Relaxed structures from a DFT study of Bi on Si's site in Si3N4 (P63/m)

They can include metastable forms and reference structures, such as a clean host or a free molecule. Learned potentials proposed many of the starting structures, and made any amorphous part.

A periodic cell (BiN48Si35, charge -2, net moment 1 μB), relaxed in DD-RSH-CAM:
84
Lattice="3.8028 -6.5866 5.8122 -7.6055 0 5.8122 -3.8028 -6.5866 -5.8122" pbc="T T T"
N -2.805 -8.717 -2.188
N -6.291 -6.4 -2.153
N -2.387 -4.57 -2.21
N -1.172 -11.027 -0.825
Si -3.589 -9.235 -0.721
N -5.184 -8.526 -0.734
N -8.933 -6.778 -0.725
N -1.457 -6.754 -0.738
Si -6.168 -5.415 -0.734
Si -1.592 -5.045 -0.743
N -4.751 -4.441 -0.725
N -1.395 -1.938 -0.723
Bi -0.042 -12.461 0.734
N -7.573 -8.778 0.715
N -2.827 -8.704 0.723
N 0.018 -8.621 0.737
Si -5.994 -8.078 0.731
Si -1.339 -7.752 0.725
Si -8.916 -7.728 0.735
N -6.174 -6.355 0.734
N -2.394 -4.565 0.724
Si -3.989 -3.912 0.711
N -3.834 -2.19 0.728
Si -2.269 -1.512 0.718
Si -2.532 -11.974 2.235
Si -5.453 -11.635 2.195
N -3.889 -10.938 2.179
Si -3.595 -9.231 2.169
N -5.188 -8.526 2.189
N -8.918 -6.781 2.192
N -1.469 -6.756 2.184
Si -6.173 -5.417 2.193
Si 1.402 -5.405 2.169
Si -1.583 -5.052 2.178
Si -9.074 -5.022 2.192
N -4.774 -4.412 2.17
N 0.006 -4.36 2.18
N -7.502 -4.343 2.238
Si -7.39 -2.624 2.189
Si 0.21 -2.649 2.18
N -1.395 -1.949 2.163
N -1.153 -11.048 2.281
Si -0.224 -10.513 3.557
N -7.609 -8.772 3.635
N -2.795 -8.72 3.621
Si 1.554 -8.105 3.603
Si -1.379 -7.727 3.606
N -6.172 -6.36 3.644
N 1.293 -6.397 3.59
N -2.433 -4.591 3.63
Si -4.005 -3.891 3.623
N -3.807 -2.188 3.607
Si -2.227 -1.506 3.633
Si -5.17 -1.132 3.637
N -6.231 -11.191 3.668
Si -7.852 -10.492 3.714
N -0.021 -8.79 3.652
Si -6.024 -8.098 3.656
Si -8.975 -7.726 3.653
N -6.586 -2.126 3.65
N -3.703 -10.933 5.034
Si 1.273 -5.393 5.019
Si -5.277 -11.604 5.077
Si -3.586 -9.215 5.074
N -5.159 -8.527 5.085
N -1.43 -6.779 5.079
Si -6.207 -5.399 5.093
Si -1.636 -5.059 5.087
N -7.6 -4.359 5.091
N -4.821 -4.355 5.069
N -0.083 -4.352 5.077
Si -7.401 -2.644 5.089
N -5.94 -11.148 6.542
N -2.787 -8.731 6.54
Si -6.068 -8.091 6.539
Si -1.394 -7.718 6.534
N 1.265 -6.358 6.536
N -6.093 -6.308 6.53
N -2.47 -4.634 6.54
Si -4.027 -3.899 6.548
N -6.559 -2.15 6.541
N -5.156 -8.515 7.999
N -1.427 -6.775 7.994
N -4.811 -4.372 8

A periodic cell (BiN48Si35, charge -3), relaxed in DD-RSH-CAM:
84
Lattice="3.8028 -6.5866 5.8122 -7.6055 0 5.8122 -3.8028 -6.5866 -5.8122" pbc="T T T"
N -2.821 -8.604 -2.258
N -2.391 -4.589 -2.208
N -6.297 -6.434 -2.132
N -1.606 -10.566 -1.023
Si -3.255 -9.465 -0.775
N -5.114 -8.603 -0.738
N -8.993 -6.775 -0.723
N -1.437 -6.757 -0.729
Si -6.183 -5.44 -0.728
Si -1.594 -5.057 -0.737
N -4.769 -4.448 -0.738
N -1.395 -1.952 -0.705
N -7.558 -8.772 0.695
N -2.786 -8.73 0.74
N 0.039 -8.621 0.732
Si -5.938 -8.116 0.683
Si -1.325 -7.761 0.736
Si -8.911 -7.726 0.739
N -6.154 -6.376 0.731
N -2.402 -4.585 0.729
Si -4.001 -3.932 0.705
N -3.851 -2.213 0.723
Si -2.284 -1.541 0.746
Bi -0.072 -12.536 0.792
Si -5.497 -11.639 2.216
N -3.914 -10.961 2.214
Si -3.592 -9.253 2.152
N -5.173 -8.532 2.183
N -8.822 -6.766 2.183
N -1.449 -6.76 2.197
Si -6.181 -5.436 2.188
Si 1.416 -5.388 2.195
Si -1.578 -5.051 2.193
Si -9.085 -5.038 2.181
N -7.508 -4.357 2.238
N -4.784 -4.421 2.165
N 0.012 -4.354 2.202
Si -7.389 -2.646 2.19
Si 0.206 -2.626 2.17
N -1.429 -2.02 2.17
Si -2.562 -12.018 2.255
N -1.154 -11.106 2.259
Si -0.229 -10.536 3.542
N -2.787 -8.76 3.616
N -0.016 -8.804 3.641
N -7.592 -8.723 3.614
Si -6.004 -8.089 3.641
Si 1.569 -8.115 3.613
Si -8.965 -7.687 3.63
Si -1.385 -7.748 3.612
N 1.385 -6.4 3.615
N -2.452 -4.621 3.636
Si -4.011 -3.897 3.618
N -3.807 -2.195 3.612
Si -5.173 -1.144 3.645
N -6.311 -11.18 3.689
Si -7.934 -10.401 3.699
N -6.147 -6.356 3.652
N -6.588 -2.146 3.65
Si -2.185 -1.556 3.678
N -3.731 -10.956 5.041
Si -5.33 -11.597 5.087
Si -3.587 -9.238 5.071
N -5.147 -8.523 5.081
N -1.469 -6.816 5.082
Si -6.202 -5.404 5.102
Si 1.352 -5.41 5.062
Si -1.656 -5.087 5.102
N -0.106 -4.468 5.123
N -7.603 -4.372 5.095
N -4.827 -4.356 5.062
Si -7.396 -2.66 5.093
N -2.791 -8.757 6.542
Si -6.052 -8.086 6.541
Si -1.405 -7.733 6.541
N -6.081 -6.304 6.549
N -2.497 -4.66 6.55
Si -4.029 -3.885 6.533
N -6.539 -2.183 6.525
N -5.973 -11.154 6.554
N 1.213 -6.404 6.585
N -5.15 -8.531 8.002
N -1.459 -6.785 8.005
N -4.814 -4.346 7.976

A periodic cell (BiN48Si35, charge -4, net moment 1 μB), relaxed in DD-RSH-CAM:
84
Lattice="3.8028 -6.5866 5.8122 -7.6055 0 5.8122 -3.8028 -6.5866 -5.8122" pbc="T T T"
N -2.827 -8.588 -2.267
N -2.414 -4.58 -2.21
N -6.254 -6.438 -2.137
N -1.604 -10.522 -1.047
Si -3.232 -9.468 -0.78
N -8.871 -6.777 -0.763
N -5.115 -8.611 -0.733
N -1.444 -6.752 -0.732
Si -6.17 -5.434 -0.738
Si -1.605 -5.051 -0.747
N -4.758 -4.447 -0.697
N -1.401 -1.966 -0.696
Bi -0.067 -12.642 0.607
N -7.567 -8.756 0.699
N -2.789 -8.718 0.737
N 0.042 -8.602 0.73
Si -5.941 -8.115 0.685
Si -1.329 -7.759 0.736
Si -8.944 -7.704 0.72
N -6.15 -6.371 0.732
N -2.395 -4.588 0.737
Si -3.996 -3.938 0.729
N -3.853 -2.225 0.738
Si -2.293 -1.535 0.759
Si -5.496 -11.637 2.206
N -3.923 -10.973 2.208
Si -3.572 -9.274 2.158
N -5.163 -8.534 2.182
N -8.848 -6.752 2.179
N -1.447 -6.756 2.196
Si -6.196 -5.432 2.185
Si 1.429 -5.384 2.206
Si -1.566 -5.05 2.196
Si -9.125 -5.027 2.166
N -7.53 -4.354 2.226
N -4.787 -4.429 2.183
N 0.02 -4.358 2.207
Si -7.389 -2.641 2.193
Si 0.215 -2.634 2.163
N -1.42 -2.031 2.169
Si -2.524 -11.999 2.257
N -1.29 -10.924 2.38
Si -0.261 -10.5 3.571
N -7.588 -8.706 3.602
N -2.812 -8.71 3.627
Si -5.995 -8.085 3.636
Si 1.57 -8.098 3.625
Si -8.968 -7.677 3.621
Si -1.391 -7.734 3.619
N 1.4 -6.387 3.62
N -2.436 -4.621 3.639
Si -3.999 -3.904 3.623
N -3.79 -2.207 3.599
Si -5.148 -1.149 3.632
N -6.302 -11.166 3.677
Si -7.924 -10.386 3.692
N -0.013 -8.772 3.67
N -6.152 -6.351 3.652
N -6.576 -2.149 3.653
Si -2.17 -1.555 3.678
N -3.719 -10.946 5.033
Si -5.313 -11.61 5.066
Si -3.586 -9.228 5.074
N -5.15 -8.516 5.086
N -1.474 -6.806 5.087
Si -6.202 -5.399 5.103
Si 1.423 -5.404 5.097
Si -1.629 -5.076 5.107
N -0.074 -4.471 5.127
N -7.609 -4.375 5.085
N -4.82 -4.36 5.061
Si -7.394 -2.662 5.094
N -5.992 -11.177 6.518
N -2.791 -8.748 6.545
Si -6.051 -8.076 6.544
Si -1.392 -7.726 6.54
N -2.495 -4.646 6.542
Si -4.029 -3.868 6.53
N -6.501 -2.264 6.522
N 1.143 -6.425 6.605
N -6.075 -6.294 6.552
N -5.151 -8.525 8.007
N -1.475 -6.787 8.002
N -4.798 -4.348 7.974

A periodic cell (BiN48Si35, charge -5), relaxed in DD-RSH-CAM:
84
Lattice="3.8028 -6.5866 5.8122 -7.6055 0 5.8122 -3.8028 -6.5866 -5.8122" pbc="T T T"
N -2.82 -8.564 -2.278
N -6.171 -6.428 -2.175
N -2.47 -4.571 -2.231
N -1.589 -10.501 -1.117
Si -3.207 -9.46 -0.785
N -8.884 -6.773 -0.765
Si -6.17 -5.434 -0.767
Si -1.619 -5.046 -0.764
N -5.092 -8.625 -0.744
N -1.431 -6.746 -0.746
N -4.749 -4.461 -0.687
N -1.41 -2.031 -0.718
Bi -0.183 -12.627 0.705
N -7.542 -8.749 0.688
N -2.754 -8.715 0.727
Si -5.874 -8.146 0.714
Si -1.318 -7.751 0.732
Si -8.927 -7.705 0.709
N -6.137 -6.381 0.716
N -2.386 -4.603 0.737
Si -3.998 -3.984 0.742
N -3.869 -2.292 0.746
Si -2.315 -1.592 0.73
N 0.048 -8.603 0.753
N -1.414 -2.05 2.149
Si -2.388 -12.017 2.159
Si -5.479 -11.651 2.199
N -3.902 -11.07 2.166
Si -3.275 -9.463 2.219
N -5.088 -8.594 2.185
N -8.865 -6.74 2.165
N -1.426 -6.742 2.198
Si -6.199 -5.45 2.175
Si -9.147 -5.011 2.15
Si -1.543 -5.042 2.197
N -4.783 -4.453 2.197
N -7.539 -4.359 2.219
N 0.043 -4.355 2.204
Si -7.382 -2.639 2.193
Si 0.23 -2.63 2.157
N -1.615 -10.555 2.577
Si -0.318 -10.401 3.604
N -7.557 -8.689 3.58
Si -5.936 -8.105 3.598
Si 1.588 -8.078 3.63
Si -8.947 -7.673 3.608
Si -1.401 -7.679 3.649
N -6.143 -6.36 3.645
N 1.458 -6.368 3.623
N -2.412 -4.606 3.642
Si -3.984 -3.903 3.622
N -3.778 -2.202 3.598
Si -5.149 -1.153 3.634
N -6.305 -11.189 3.674
Si -7.902 -10.363 3.659
N -0.008 -8.705 3.71
N -2.842 -8.593 3.694
N -6.572 -2.163 3.66
Si -2.146 -1.552 3.669
N -3.728 -10.939 5.034
Si -5.331 -11.608 5.074
Si -3.587 -9.205 5.095
N -5.161 -8.52 5.1
N -1.472 -6.775 5.111
Si -6.194 -5.409 5.095
Si 1.48 -5.398 5.133
Si -1.597 -5.054 5.119
N -0.036 -4.467 5.133
N -7.609 -4.388 5.071
N -4.812 -4.361 5.052
Si -7.39 -2.675 5.096
N -6.043 -11.177 6.515
Si -6.045 -8.071 6.545
Si -1.346 -7.72 6.55
N -2.485 -4.641 6.538
Si -4.01 -3.858 6.514
N -6.479 -2.275 6.514
N -2.778 -8.744 6.56
N 0.993 -6.545 6.551
N -6.06 -6.29 6.553
N -4.775 -4.336 7.949
N -5.146 -8.524 8.009
N -1.502 -6.806 8.015
Si -6.146 -5.374 8.022
